Relaxed structures: Cs2FCl

One point defect at a time was put into strained Cs2FCl: F vacancy; Cs vacancy. The perfect cell has 28 atoms. Its lattice was held, and the atoms relaxed.

Cs2FCl (R-3m), under -1.2% of biaxial strain in the (0001) plane (on the ordered crystal's own axes), relaxed in PBEsol (VASP):
{"group": "R-3m", "cell": {"a": 4.427, "c": 22.912}, "sites": [["Cl", "3a", 0, 0, 0], ["Cs", "6c", 0, 0, 0.2375], ["F", "3b", 0, 0, 0.5]]}

A neutral F vacancy in Cs2FCl (R-3m), under -1.2% of biaxial strain in the (0001) plane (on the ordered crystal's own axes), 28-atom cell, spin-polarized, relaxed in PBEsol (VASP):
{"group": "R-3", "cell": {"a": 11.713, "c": 22.912}, "sites": [["Cl", "3b", 0, 0, 0.5], ["Cl", "18f", 0.0549, 0.8175, 0.1642], ["Cs", "6c", 0, 0, 0.2614], ["Cs", "18f", 0.0451, 0.809, 0.4042], ["Cs", "18f", 0.055, 0.7994, 0.9271], ["F", "18f", 0.0427, 0.8092, 0.6668]]}

A neutral Cs vacancy in Cs2FCl (R-3m), under -1.2% of biaxial strain in the (0001) plane (on the ordered crystal's own axes), 28-atom cell, spin-polarized, relaxed in PBEsol (VASP):
{"group": "R3", "cell": {"a": 11.713, "c": 22.912}, "sites": [["Cl", "3a", 0, 0, 0.9997], ["Cl", "9b", 0.0558, 0.8169, 0.6687], ["Cl", "9b", 0.1316, 0.4052, 0.0013], ["Cs", "3a", 0, 0, 0.7654], ["Cs", "9b", 0.041, 0.8023, 0.9023], ["Cs", "9b", 0.0585, 0.8219, 0.4256], ["Cs", "9b", 0.1457, 0.4245, 0.2365], ["Cs", "9b", 0.1548, 0.4391, 0.7712], ["F", "3a", 0, 0, 0.4997], ["F", "9b", 0.0546, 0.7868, 0.1598], ["F", "9b", 0.1383, 0.4293, 0.5004]]}
